Crystal record: Mn5HgS2Te4 (P3m1)

Mn5HgS2Te4 was modelled from Cd5HgS2Te4 (P3m1; itself made from CdTe by substitution) by replacing Cd by Mn.

We optimised the atoms and lattice with plane-wave HSE06, keeping the symmetry. For comparison we relaxed it with r2SCAN.

Computing times, on virtual CPUs of a shared AMD EPYC server
Method | k-points | One run
HSE06 | 9×9×2 | 2 min on 16 CPUs
r2SCAN | 9×9×2 | 3.2 min on 2 CPUs
r2SCAN (second run) | 9×9×2 | 1.7 min on 2 CPUs
HISS | 5×5×1 | 2.7 min on 4 CPUs
PBEsol+DMFT (w2dynamics) | 8×8×2 | not given
One run is the wall time to compute the 12-atom cell from scratch, at fixed geometry with those k-points, plus any analysis of its bands, orbitals and charges, which differs between methods. DMFT's k-points and times are for primitive cells, which can have fewer atoms, and one run covers its bands and all the iterations of its loop.

Spin-orbit coupling is left out of the properties listed below, though the crystal holds Hg and Te. The formation energy's elemental references include antiferromagnetic fcc Mn and the S8 molecule. Bulk Mn5HgS2Te4 was computed with parallel spins. At its relaxed geometry under PBEsol, the lower of two antiparallel starts ends about 215 meV per magnetic atom lower, so the moment, gap and stability given are not the ground state's.

data_Mn5HgS2Te4
_symmetry_space_group_name_H-M 'P3m1'
_symmetry_Int_Tables_number 156
_cell_length_a 4.406
_cell_length_b 4.406
_cell_length_c 21.202
_cell_angle_alpha 90
_cell_angle_beta 90
_cell_angle_gamma 120
loop_
_atom_site_label
_atom_site_fract_x
_atom_site_fract_y
_atom_site_fract_z
S1 0 0 0.1433
S2 0.3333 0.6667 0.2816
Mn1 0 0 0.0284
Mn2 0.3333 0.6667 0.167
Mn3 0 0 0.3046
Mn4 0.3333 0.6667 0.4848
Mn5 0 0 0.6637
Te1 0 0 0.437
Te2 0.3333 0.6667 0.6162
Te3 0 0 0.7946
Te4 0.3333 0.6667 0.9811
Hg1 0.3333 0.6667 0.8477

Method | Band gap (eV) | Formation energy (eV/atom) | Spin moment per atom (μB) | Volume per atom (Å³)
HSE06 | 0.90 | −0.738 | 2.08 | 29.71
r2SCAN | 0.26 | −0.613 | 2.08 | 29.23

PBEsol in a DFT program disagrees on the formation energy, giving −0.026 eV/atom. The machine-learned potential PET-OMat-S disagrees on the formation energy, giving −0.193 eV/atom. Dynamical mean-field theory (PBEsol+DMFT in w2dynamics; U = 6 eV and J = 0.76 eV on Mn d; a static U of 3 eV on S p and 2 eV on Te p) describes the paramagnet at 600 K. Such results depend on U and J, and a gap is typically 0.6 eV off. The paramagnet is an insulator, whose gap is set by a wide band with few states. It has a gap of about 1.2 eV and unscreened d moments of up to 4.8 μB.

At 0 K, the machine-learned potential PET-OMat-S finds no imaginary vibration in a supercell of 48 atoms.